Relaxed structures: NbSn3S8

In NbSn3S8, every Sn atom was replaced by Hf or Pt. Each began in the structure of NbSn3S8, and the atoms and the lattice relaxed within its symmetry.

NbSn3S8 (P-3m1), relaxed in r2SCAN+rVV10 (our DFT code):
{"group": "P-3m1", "cell": {"a": 7.313, "c": 5.871}, "sites": [["Nb", "1a", 0, 0, 0], ["S", "2d", "1/3", "2/3", 0.7502], ["S", "6i", 0.1608, 0.3216, 0.2446], ["Sn", "3e", 0, 0.5, 0]]}

NbSn3S8 (P-3m1), relaxed in LDA (VASP):
{"group": "P-3m1", "cell": {"a": 7.253, "c": 5.581}, "sites": [["Nb", "1a", 0, 0, 0], ["S", "2d", "1/3", "2/3", 0.7366], ["S", "6i", 0.1594, 0.3188, 0.2574], ["Sn", "3e", 0, 0.5, 0]]}

NbSn3S8 (P-3m1), relaxed in BEEF-vdW (VASP):
{"group": "P-3m1", "cell": {"a": 7.413, "c": 6.306}, "sites": [["Nb", "1a", 0, 0, 0], ["S", "2d", "1/3", "2/3", 0.764], ["S", "6i", 0.1595, 0.3189, 0.2293], ["Sn", "3e", 0, 0.5, 0]]}

Hf3NbS8 (P-3m1), relaxed in r2SCAN+rVV10 (our DFT code):
{"group": "P-3m1", "cell": {"a": 7.131, "c": 5.875}, "sites": [["Hf", "3e", 0, 0.5, 0], ["Nb", "1a", 0, 0, 0], ["S", "2d", "1/3", "2/3", 0.75], ["S", "6i", 0.1636, 0.3273, 0.2485]]}

Hf3NbS8 (P-3m1), relaxed in rVV10 (our DFT code):
{"group": "P-3m1", "cell": {"a": 7.207, "c": 5.853}, "sites": [["Hf", "3e", 0, 0.5, 0], ["Nb", "1a", 0, 0, 0], ["S", "2d", "1/3", "2/3", 0.7462], ["S", "6i", 0.1636, 0.3273, 0.2524]]}

Hf3NbS8 (P-3m1), relaxed in LDA (VASP):
{"group": "P-3m1", "cell": {"a": 6.965, "c": 5.66}, "sites": [["Hf", "3e", 0, 0.5, 0], ["Nb", "1a", 0, 0, 0], ["S", "2d", "1/3", "2/3", 0.7379], ["S", "6i", 0.1634, 0.3269, 0.2608]]}

NbPt3S8 (P-3m1), unstable to distortion according to a learned potential, relaxed in LDA (VASP) (doubtful: it relaxed to a cell whose proportions differ from the given one's by over 8%):
{"group": "P-3m1", "cell": {"a": 7.043, "c": 5.011}, "sites": [["Nb", "1a", 0, 0, 0], ["Pt", "3e", 0, 0.5, 0], ["S", "2d", "1/3", "2/3", 0.2416], ["S", "6i", 0.1708, 0.3416, 0.7397]]}

NbPt3S8 (P-3m1), unstable to distortion according to a learned potential, relaxed in BEEF-vdW (VASP) (doubtful: it relaxed to a cell whose proportions differ from the given one's by over 8%):
{"group": "P-3m1", "cell": {"a": 7.117, "c": 6.002}, "sites": [["Nb", "1a", 0, 0, 0], ["Pt", "3e", 0, 0.5, 0], ["S", "2d", "1/3", "2/3", 0.2094], ["S", "6i", 0.1708, 0.3415, 0.7763]]}

NbPt3S8 (P-3m1), held on the lattice of NbSn3S8, relaxed in r2SCAN+rVV10 (our DFT code):
{"group": "P-3m1", "cell": {"a": 7.313, "c": 5.871}, "sites": [["Nb", "1a", 0, 0, 0], ["Pt", "3e", 0, 0.5, 0], ["S", "2d", "1/3", "2/3", 0.2014], ["S", "6i", 0.1715, 0.3431, 0.7848]]}

NbPt3S8 (P-3m1), held on the lattice of NbSn3S8, relaxed in rVV10 (our DFT code):
{"group": "P-3m1", "cell": {"a": 7.462, "c": 5.773}, "sites": [["Nb", "1a", 0, 0, 0], ["Pt", "3e", 0, 0.5, 0], ["S", "2d", "1/3", "2/3", 0.2078], ["S", "6i", 0.1704, 0.3407, 0.7785]]}

NbPt3S8 (P-3m1), held on the lattice of NbSn3S8, relaxed in LDA (VASP):
{"group": "P-3m1", "cell": {"a": 7.254, "c": 5.581}, "sites": [["Nb", "1a", 0, 0, 0], ["Pt", "3e", 0, 0.5, 0], ["S", "2d", "1/3", "2/3", 0.7923], ["S", "6i", 0.1715, 0.3431, 0.2231]]}
